Relaxed structures: WHfSe4

Sheets with different numbers of (100) layers were taken from layered WHfSe4, stacked as in the bulk. Indices refer to the conventional cell of the ordered crystal (Cm). On the hexagonal axes of the simpler crystal in which Hf and W aren't told apart, (100) is of the type {0001}. Each sheet stands free in vacuum, and its atoms and in-plane lattice relaxed.

WHfSe4 (Cm), relaxed in rev-vdW-DF2 (Quantum ESPRESSO):
{"group": "Cm", "cell": {"a": 13.017, "b": 3.438, "c": 6.049, "beta": 99.71}, "sites": [["Hf", "2a", 0.4998, 0, 0.181], ["Se", "2a", 0.127, 0.5, 0.8681], ["Se", "2a", 0.1353, 0, 0.3917], ["Se", "2a", 0.3644, 0.5, 0.2918], ["Se", "2a", 0.3729, 0, 0.7765], ["W", "2a", 0.4995, 0.5, 0.6573]]}

WHfSe4 (Cm), relaxed in optB88-vdW (CP2K):
{"group": "Cm", "cell": {"a": 13.284, "b": 3.48, "c": 6.116, "beta": 99.51}, "sites": [["Hf", "2a", 0.0002, 0.5, 0.82], ["Se", "2a", 0.1251, 0.5, 0.2226], ["Se", "2a", 0.1326, 0, 0.7063], ["Se", "2a", 0.3678, 0.5, 0.6104], ["Se", "2a", 0.3749, 0, 0.1332], ["W", "2a", 0.0004, 0, 0.3412]]}

A sheet of WHfSe4 (Cm), 1 layer, relaxed in r2SCAN+D3(BJ) (VASP):
6
Lattice="3.4421 0 0 -0.0001 6.0636 0 0 0 16.4807" pbc="T T F"
Se 0 3.993 6.514
Se 1.721 1.079 6.63
W 0 2.089 8.24
Hf 1.721 4.948 8.24
Se 1.721 1.079 9.849
Se 0 3.993 9.966

A sheet of WHfSe4 (Cm), 1 layer, relaxed in rev-vdW-DF2 (Quantum ESPRESSO):
6
Lattice="3.4363 0 0 -0.0001 6.0434 0 0 0 16.4807" pbc="T T F"
Se 0 3.978 6.5
Se 1.718 1.077 6.608
W 0 2.065 8.24
Hf 1.718 4.948 8.24
Se 1.718 1.077 9.871
Se 0 3.978 9.979

A sheet of WHfSe4 (Cm), 1 layer, relaxed in optB88-vdW (CP2K):
6
Lattice="3.4758 0 0 -0.0001 6.1087 0 0 0 16.4807" pbc="T T F"
Se 0 4.022 6.503
Se 1.738 1.088 6.6
W 0 2.08 8.24
Hf 1.738 5.008 8.24
Se 1.738 1.088 9.879
Se 0 4.022 9.977

A sheet of WHfSe4 (Cm), 2 layers, relaxed in r2SCAN+D3(BJ) (VASP):
12
Lattice="3.4395 0 0 -0.0001 6.0573 0 0 0 22.8753" pbc="T T F"
Se 0.001 3.98 6.474
Se 1.721 1.075 6.601
W 0.001 2.083 8.216
Hf 1.721 4.935 8.198
Se 1.721 1.066 9.818
Se 0.001 3.984 9.927
Se 1.721 5.097 12.948
Se 0.001 2.172 13.057
W 1.721 3.189 14.654
Hf 0.001 6.048 14.676
Se 0.001 2.186 16.275
Se 1.721 5.087 16.399

A sheet of WHfSe4 (Cm), 2 layers, relaxed in rev-vdW-DF2 (Quantum ESPRESSO):
12
Lattice="3.4361 0.0001 0 -0.0001 6.0436 0 0 0 22.8753" pbc="T T F"
Se 0.001 3.978 6.467
Se 1.719 1.086 6.587
W 0.001 2.073 8.226
Hf 1.719 4.949 8.201
Se 1.719 1.071 9.847
Se 0.001 3.983 9.949
Se 1.719 5.076 12.928
Se 0.001 2.158 13.024
W 1.719 3.155 14.644
Hf 0.001 6.042 14.673
Se 0.001 2.176 16.29
Se 1.719 5.062 16.406

A sheet of WHfSe4 (Cm), 2 layers, relaxed in optB88-vdW (CP2K):
12
Lattice="3.4778 0 0 -0.0001 6.1113 0 0 0 22.8753" pbc="T T F"
Se 0.001 4.026 6.413
Se 1.74 1.099 6.52
Hf 1.74 5.013 8.145
W 0.001 2.089 8.165
Se 1.74 1.088 9.798
Se 0.001 4.03 9.886
Se 1.74 5.13 12.989
Se 0.001 2.182 13.075
Hf 0.001 0.002 14.73
W 1.74 3.181 14.705
Se 0.001 2.197 16.356
Se 1.74 5.119 16.46
